Relaxed structures: Ag3BiSe4

In Ag3BiSe4, a fraction x of the Bi atoms was replaced by P. Every composition used one cell of 16 atoms with 2 of these sites, and the atoms and the lattice relaxed.

Ag3BiSe4 (P-43m), relaxed in N12 (VASP):
{"group": "P-43m", "cell": {"a": 6.066}, "sites": [["Ag", "3c", 0, 0.5, 0.5], ["Bi", "1a", 0, 0, 0], ["Se", "4e", 0.2584, 0.2584, 0.2584]]}

Ag6BiPSe8 (F-43m), relaxed in PBEsol (VASP):
{"group": "F-43m", "cell": {"a": 11.832}, "sites": [["Ag", "24g", 0.0032, 0.25, 0.75], ["Bi", "4b", 0, 0, 0.5], ["P", "4a", 0, 0, 0], ["Se", "16e", 0.1132, 0.1132, 0.8868], ["Se", "16e", 0.1303, 0.1303, 0.3697]]}

Ag6BiPSe8 (F-43m), relaxed in N12 (VASP):
{"group": "F-43m", "cell": {"a": 11.941}, "sites": [["Ag", "24g", 0.0007, 0.25, 0.75], ["Bi", "4b", 0, 0, 0.5], ["P", "4a", 0, 0, 0], ["Se", "16e", 0.1098, 0.1098, 0.8902], ["Se", "16e", 0.1282, 0.1282, 0.3718]]}

Ag3PSe4 (P-43m), relaxed in N12 (VASP):
{"group": "P-43m", "cell": {"a": 5.841}, "sites": [["Ag", "3c", 0, 0.5, 0.5], ["P", "1a", 0, 0, 0], ["Se", "4e", 0.2214, 0.2214, 0.2214]]}
